Computed properties of TaW3Ge2Si6 (Cm)

The starting structure is that of WSi2 (I4/mmm), with 1/4 of the W replaced by Ta and 1/4 of the Si replaced by Ge in one ordered arrangement.

GPAW relaxed the cell in PBEsol, with GPAW's PBE PAW data sets, plane waves to 500 eV, Gaussian smearing of 0.1 eV. A copy was also relaxed with the machine-learned potential PET-MAD-S 1.6.

Computing times, on virtual CPUs of a shared server
Method | k-points | One run
PBEsol (GPAW) | 8×8×4 | 2 min on 6 CPUs
r2SCAN (VASP) | 8×8×4 | not given
PET-MAD-S 1.6 | n/a | under 1 s on 1 CPU
One run is the wall time to compute the 12-atom cell from scratch, at fixed geometry with those k-points, plus any analysis of its bands, orbitals and charges, which differs between methods.

The density of states is a broadened average over interpolated bands, and can be 20% or more from the value at the Fermi level itself.

Property | Method and value
Formation energy (eV/atom) | PBEsol gives −0.353, PET-MAD-S 1.6 gives −0.204
Volume per atom (Å³) | PBEsol gives 14.03, PET-MAD-S 1.6 gives 14.00
Bulk modulus (GPa) | PET-MAD-S 1.6 gives 180
Density of states within 0.4 eV of E_F (states/eV per atom) | PBEsol gives 0.24

It has no band gap in PBEsol, and the states at the Fermi level are mainly W d and Ta d.

At 0 K, PET-MAD-S 1.6 finds no imaginary vibration in a supercell of 48 atoms.

{"space_group": "Cm (No. 8)", "abc_angstrom": [7.989, 4.591, 9.181], "angles": [90, 90, 90], "sites": [["Si", "2a", 0.3343, 0, 0.997], ["Si", "2a", 0.6645, 0, 0.0001], ["Si", "2a", 0.8345, 0, 0.7544], ["Si", "2a", 0.1646, 0, 0.7509], ["Si", "2a", 0.3358, 0, 0.5041], ["Si", "2a", 0.8365, 0, 0.2451], ["Ge", "2a", 0.6673, 0, 0.4995], ["Ge", "2a", 0.1674, 0, 0.2501], ["Ta", "2a", 0.9993, 0, 0.5017], ["W", "2a", 0.9982, 0, 0.9979], ["W", "2a", 0.4984, 0, 0.7547], ["W", "2a", 0.4992, 0, 0.2445]]}